Relaxed structures: Cr

One point defect at a time was put into pure Cr: Cr vacancy; H interstitial; N interstitial. The perfect cell has 32 atoms. Its lattice was held, and the atoms relaxed.

A neutral Cr vacancy in Cr (Im-3m), 32-atom cell, relaxed in r2SCAN (VASP):
{"group": "Fm-3m", "cell": {"a": 11.274}, "sites": [["Cr", "4b", 0, 0, 0.5], ["Cr", "8c", 0.25, 0.25, 0.25], ["Cr", "24d", 0, 0.25, 0.25], ["Cr", "24e", 0, 0, 0.2473], ["Cr", "32f", 0.1238, 0.1238, 0.1238], ["Cr", "32f", 0.1249, 0.1249, 0.3751]]}

A neutral Cr vacancy in Cr (Im-3m), 32-atom cell, relaxed in PBEsol (Quantum ESPRESSO):
{"group": "Fm-3m", "cell": {"a": 11.252}, "sites": [["Cr", "4b", 0, 0, 0.5], ["Cr", "8c", 0.25, 0.25, 0.25], ["Cr", "24d", 0, 0.25, 0.25], ["Cr", "24e", 0, 0, 0.2477], ["Cr", "32f", 0.1237, 0.1237, 0.1237], ["Cr", "32f", 0.1248, 0.1248, 0.3752]]}

A neutral H interstitial in Cr (Im-3m), 32-atom cell, relaxed in r2SCAN (VASP):
{"group": "I-42m", "cell": {"a": 7.972, "c": 11.274}, "sites": [["Cr", "8i", 0.1238, 0.1238, 0.4369], ["Cr", "8i", 0.1249, 0.1249, 0.6861], ["Cr", "8i", 0.126, 0.126, 0.1879], ["Cr", "8i", 0.1317, 0.1317, 0.9333], ["Cr", "16j", 0.124, 0.3744, 0.3123], ["Cr", "16j", 0.1242, 0.3746, 0.5628], ["H", "2a", 0, 0, 0]]}

A neutral H interstitial in Cr (Im-3m), 32-atom cell, relaxed in PBEsol (Quantum ESPRESSO):
{"group": "I-42m", "cell": {"a": 7.957, "c": 11.252}, "sites": [["Cr", "8i", 0.124, 0.124, 0.437], ["Cr", "8i", 0.1249, 0.1249, 0.6865], ["Cr", "8i", 0.1258, 0.1258, 0.1879], ["Cr", "8i", 0.1316, 0.1316, 0.9337], ["Cr", "16j", 0.1239, 0.3745, 0.312], ["Cr", "16j", 0.1243, 0.3748, 0.5626], ["H", "2a", 0, 0, 0]]}
